Relaxed structures: WRe2S3Se3

Biaxial strain was applied to a sheet of WRe2S3Se3 in its plane. Positive strain is tensile. Only the atoms relaxed in the strained cells.

A sheet of WRe2S3Se3, -2% biaxial strain in its plane, relaxed in PBEsol (VASP):
9
Lattice="8.6293 0.114 0 -0.5744 2.9837 0 0 0 16.4116" pbc="T T F"
Se 1.792 0.345 6.467
S 7.462 1.436 6.584
Se 4.311 2.377 6.642
Re 5.833 1.123 8.227
Re 2.321 1.994 8.212
W 8.048 3.096 8.238
S 4.304 2.376 9.575
S 7.451 1.434 9.883
Se 1.819 0.35 9.975

A sheet of WRe2S3Se3, -1% biaxial strain in its plane, relaxed in PBEsol (VASP):
9
Lattice="8.7173 0.1152 0 -0.5802 3.0141 0 0 0 16.4116" pbc="T T F"
Se 1.807 0.348 6.484
S 7.542 1.452 6.6
Se 4.355 2.401 6.661
Re 5.894 1.135 8.226
Re 2.344 2.014 8.213
W 8.13 3.128 8.237
S 4.349 2.4 9.558
S 7.531 1.45 9.866
Se 1.834 0.353 9.959

A sheet of WRe2S3Se3, +1% biaxial strain in its plane, relaxed in PBEsol (VASP):
9
Lattice="8.8935 0.1175 0 -0.5919 3.075 0 0 0 16.4116" pbc="T T F"
Se 1.84 0.354 6.52
S 7.699 1.482 6.633
Se 4.444 2.45 6.691
Re 6.012 1.157 8.223
Re 2.395 2.056 8.214
W 8.289 3.19 8.235
S 4.441 2.449 9.53
S 7.686 1.479 9.833
Se 1.865 0.359 9.926

A sheet of WRe2S3Se3, +2% biaxial strain in its plane, relaxed in PBEsol (VASP):
9
Lattice="8.9815 0.1187 0 -0.5978 3.1054 0 0 0 16.4116" pbc="T T F"
Se 1.857 0.357 6.539
S 7.776 1.497 6.648
Se 4.489 2.474 6.703
Re 6.069 1.168 8.221
Re 2.423 2.077 8.215
W 8.367 3.221 8.234
S 4.488 2.474 9.519
S 7.761 1.494 9.817
Se 1.881 0.362 9.909
